Crystal record: In2Pb (Fd-3m)

In2Pb was modelled from Au2Bi (Fd-3m) by replacing Bi by Pb, then replacing Au by In.

GPAW relaxed the cell in PBE, with GPAW's PBE PAW data sets, plane waves to 550 eV, Gaussian smearing of 0.1 eV. A copy was also relaxed with the machine-learned potential PET-OMat-S.

Computing times, on virtual CPUs of a shared server
Method | k-points | One run
PBE (GPAW) | 8×8×8 | 1.8 min on 2 CPUs
SCAN (VASP) | 8×8×8 | not given
PET-OMat-S | n/a | under 1 s on 1 CPU
One run is the wall time to compute the 6-atom cell from scratch, at fixed geometry with those k-points, plus any analysis of its bands, orbitals and charges, which differs between methods.

A machine-learned potential finds that this structure, once disturbed, distorts and gains at least 55 meV per atom. The density of states is a broadened average over interpolated bands, and can be 20% or more from the value at the Fermi level itself.

Property | PBE | PET-OMat-S
Formation energy (eV/atom) | 0.059 | 0.074
Volume per atom (Å³) | 29.31 | 29.55
Bulk modulus (GPa) | n/a | 33
Density of states at E_F (states/eV per atom) | 0.50 | n/a

It has no band gap in PBE, and the states at the Fermi level are mainly Pb p and In p.

At 0 K, PET-OMat-S finds it unstable, with imaginary vibration at the zone centre (down to 32i cm⁻¹). In PBE it is unstable against its elements.

The crystal is cubic (Fd-3m). Its primitive cell in fractional coordinates:
a, b, c = 6.289, 6.289, 6.289 Å; α, β, γ = 60°, 60°, 60°
In 0.625 0.625 0.125
In 0.625 0.125 0.625
In 0.625 0.625 0.625
In 0.125 0.625 0.625
Pb 0 0 0
Pb 0.25 0.25 0.25